Computed properties of LaPdGaSn (R3m)

LaPdGaSn was derived from LaPdGaAl (R3m) by replacing Al by Sn.

The geometry is from r2SCAN (our DFT code, 500 eV cutoff) under symmetry constraints. Values from PBEsol (our DFT code) follow a separate relaxation.

Computing times, on virtual CPUs of a shared AMD EPYC server
Method | k-points | One run
r2SCAN (our DFT code) | 10×10×10 | 60 s on 1 CPU
PBEsol (our DFT code) | 10×10×10 | 39 s on 1 CPU
TASK (VASP) | 10×10×10 | not given
MS2 (GPAW) | 10×10×10 | not given
HISS (our DFT code) | 8×8×8 | 78 s on 4 CPUs
HSE06 (our DFT code) | 8×8×8 | 74 s on 4 CPUs
One run is the wall time to compute the 4-atom cell from scratch, at fixed geometry with those k-points, plus any analysis of its bands, orbitals and charges, which differs between methods.

The plasma energy is the unscreened one, from the bands' slopes on the Fermi surface, which was sampled on a fine grid of its own, and not on the k-mesh. It is not the plasmon's energy, which is shifted by transitions between bands. Among metals that have been measured, Drude fits to optical data mostly come within 10% of such values for simple and noble metals. They are up to about 40% lower for transition metals and their compounds, and lower still for strongly correlated ones. The mean over directions is a root mean square. The resistivity is only the part that phonons cause in a perfect, ordered crystal, by the Boltzmann equation with harmonic phonons and no thermal expansion. In tests, half of 74 compounds measured 1.1 to 2 times r2SCAN's value, or 1.2 to 2.1 times PBEsol's, in part from their defects. A quarter measured more, carbides often several times as much, and a few about a third less than was computed. The mean over directions is the inverse of the mean conductivity, and is near a polycrystal's value.

The crystal is trigonal (R3m). Its primitive cell in JSON:
{"lattice_angstrom": [[-2.2065, 3.8218, 0.0], [2.2065, 3.8218, 0.0], [-2.2065, -1.2739, -5.5705]], "species": ["Sn", "Ga", "Pd", "La"], "fractional": [[0.2136, 0.5728, 0.3592], [0.7849, 0.4302, 0.6453], [0.4914, 0.0173, 0.5259], [0.0061, 0.9877, 0.9816]]}

Property | Method and value
Formation energy (eV/atom) | r2SCAN gives −0.818, PBEsol gives −0.785
Volume per atom (Å³) | r2SCAN gives 23.49, PBEsol gives 22.68
Resistivity from phonons at 300 K (mean over directions), in μΩ cm | r2SCAN gives 28.8, PBEsol gives 32.3
Drude plasma energy (mean over directions), in eV | r2SCAN gives 4.20, PBEsol gives 4.07

It has no band gap in r2SCAN. It has none in HISS or HSE06 either.

At 0 K, r2SCAN finds no imaginary vibration in a supercell of 256 atoms, though the machine-learned potential PET-OMAD-S finds a vibration that is very soft or unstable.